Relaxed structures: RbSO2F

The amount of H in RbSO2F was varied, by putting it in place of one O atom in cells of 20 and 10 atoms. In each cell the atoms and the lattice relaxed.

RbSO2F (P21/m), relaxed in r2SCAN (VASP):
{"group": "P2_1/m", "cell": {"a": 4.768, "b": 5.893, "c": 7.033, "beta": 106.17}, "sites": [["F", "2e", 0.2128, 0.75, 0.1259], ["O", "4f", 0.3316, 0.0445, 0.7037], ["Rb", "2e", 0.162, 0.25, 0.2858], ["S", "2e", 0.3977, 0.25, 0.8253]]}

RbSO2F (P21/m), relaxed in PBEsol (Quantum ESPRESSO):
{"group": "P2_1/m", "cell": {"a": 4.741, "b": 5.941, "c": 7.129, "beta": 106.74}, "sites": [["F", "2e", 0.2069, 0.75, 0.1222], ["O", "4f", 0.3335, 0.0443, 0.7008], ["Rb", "2e", 0.1608, 0.25, 0.2874], ["S", "2e", 0.3993, 0.25, 0.8229]]}

RbSO2F (P21/m), relaxed in LDA (CP2K):
{"group": "P2_1/m", "cell": {"a": 4.631, "b": 5.768, "c": 6.785, "beta": 105.72}, "sites": [["F", "2e", 0.2005, 0.75, 0.1251], ["O", "4f", 0.3287, 0.0381, 0.7019], ["Rb", "2e", 0.1639, 0.25, 0.2854], ["S", "2e", 0.3977, 0.25, 0.8289]]}

RbSO2F (P21/m), relaxed in vdW-DF2 (SIESTA):
{"group": "P2_1/m", "cell": {"a": 4.942, "b": 5.772, "c": 7.085, "beta": 107.91}, "sites": [["F", "2e", 0.1728, 0.75, 0.1342], ["O", "4f", 0.3297, 0.031, 0.6935], ["Rb", "2e", 0.1541, 0.25, 0.2751], ["S", "2e", 0.4027, 0.25, 0.8185]]}

H substituting for O in RbSO2F (P21/m), 12.5% H, spin-polarized, relaxed in r2SCAN (VASP):
20
Lattice="2.7463 0.126 6.7558 -4.9611 5.5537 0.0508 -5.0683 -5.6422 -0.1261" pbc="T T T"
F -4.125 4.356 0.789
F -4.694 -1.564 0.975
S -7.445 -1.352 1.101
S -2.201 -1.705 1.186
Rb -5.085 -4.197 1.773
Rb -4.623 1.07 1.828
O -7.378 -0.119 1.904
H -2.593 -2.764 1.96
O -2.149 -0.532 2.127
O -2.423 3.097 2.079
O -4.854 -2.908 4.532
O -4.929 2.704 4.535
O -4.912 0.297 4.764
O 0.085 0.317 4.796
Rb -2.329 4.303 4.807
Rb -2.405 -1.238 5.066
S -4.865 1.578 5.466
S 0.238 1.567 5.539
F -3.06 -4.149 5.718
F -3.083 1.615 5.857

H substituting for O in RbSO2F (P21/m), 12.5% H, spin-polarized, relaxed in PBEsol (Quantum ESPRESSO):
20
Lattice="2.7024 0.089 6.8011 -4.9491 5.5769 0.0477 -5.0465 -5.6577 -0.0717" pbc="T T T"
F -4.137 4.403 0.787
F -4.703 -1.59 1
S -2.286 -1.706 1.189
S -7.44 -1.346 1.169
Rb -5.126 -4.226 1.843
H -2.627 -2.823 1.943
Rb -4.623 1.043 1.895
O -7.361 -0.109 1.993
O -2.458 3.102 2.097
O -2.195 -0.569 2.195
O -4.85 -2.931 4.586
O -4.895 2.702 4.615
O -4.875 0.273 4.841
O 0.063 0.288 4.808
Rb -2.331 4.315 4.835
Rb -2.398 -1.284 5.133
S -4.811 1.566 5.554
S 0.213 1.553 5.556
F -3.064 -4.178 5.815
F -3.03 1.6 5.918

H substituting for O in RbSO2F (P21/m), 25% H, spin-polarized, relaxed in r2SCAN (VASP):
10
Lattice="5.0426 0.041 0.1697 0.0575 5.5934 0.1272 -2.1013 0.1272 6.4139" pbc="T T T"
F 0.142 3.88 1.12
S 2.657 4.177 1.267
Rb 0.129 1.127 1.794
H 2.556 3.133 2.151
O 2.701 5.416 2.151
O 0.523 2.807 4.36
O 0.323 0.434 4.807
Rb 3.017 4.446 4.973
S 0.576 1.757 5.375
F 2.369 1.632 5.556

H substituting for O in RbSO2F (P21/m), 25% H, spin-polarized, relaxed in PBEsol (Quantum ESPRESSO):
10
Lattice="4.9855 0.0403 0.0579 0.0525 5.5953 0.1467 -2.2247 0.1495 6.5581" pbc="T T T"
F 0.163 3.892 1.113
S 2.64 4.187 1.229
Rb 0.131 1.122 1.833
H 2.585 3.101 2.095
O 2.673 5.408 2.156
O 0.33 2.844 4.428
O 0.161 0.444 4.855
Rb 2.803 4.482 5.018
S 0.394 1.777 5.446
F 2.186 1.669 5.642
